Crystal record: Ti6PtNi6Ga16 (Fm-3m)

The starting structure is that of Zr6Pt7Ga16 (Fm-3m), with the Pt on one of its sites replaced by Ni, and Zr replaced by Ti.

VASP relaxed the atoms and the lattice in PBE, with PBE PAW potentials (Ti_pv, Ni_pv, Ga_d, Pt), a 520 eV cutoff, Gaussian smearing of 0.1 eV and 4×4×4 k-points along the computed cell's own vectors. The spins are collinear and spin–orbit coupling is left out, so no moment has an orbital part. An atom's moment is the part within a sphere round it, so the atoms' moments needn't add up to the cell's.

Computing times, on virtual CPUs of a shared server
Method | k-points | Work | Runs | Total CPU time
PBE (VASP) | 4×4×4 | 1 cell of 29 atoms, relaxed | 8 | 11 h
A total includes any relaxation, mostly from another method's geometry, and further runs for band edges, spin states, other properties or references, whose cells and meshes can differ.

The PBE formation energy is against the pure elements, each relaxed by the same method, and has no fitted corrections. In a test on known compounds, such values lay typically 0.05 eV per atom from measured enthalpies, and over 0.18 in one case of ten. It doesn't show whether the crystal is stable against other compounds.

The crystal is cubic, Fm-3m (No. 225), with a = 11.953 Å. These and the sites are of the conventional cell, and the computed one has 29 atoms.

Element | Site | Position | Spin moment in PBE (μB)
Ti | 24e | 0, 0, 0.2845 | 0.00
Ni | 24d | 0, 1/4, 1/4 | 0.00
Ga | 32f | 0.1281, 0.1281, 0.1281 | 0.00
Ga | 32f | 0.1459, 0.1459, 0.3541 | 0.00
Pt | 4a | 0, 0, 0 | 0.00

Property | Method and value
Net spin moment of the 29-atom cell | PBE gives 0.00 μB
Formation energy | PBE gives −0.442 eV/atom
Volume | PBE gives 14.72 Å³ per atom

In PBE the state given has no atom with a moment of 0.1 μB or more, and no gap or one of under 0.1 eV. Its spins started with sizes of 1.5 μB on Ni. The crystal was first relaxed from a start with parallel spins, and two other patterns of signs were then tried at that geometry. Both ended with much the same moments as the first. An order that wasn't tried may lie lower. The relaxation kept the symmetry of the atoms and their starting spins. Any distortions of under 0.02 Å were then averaged out.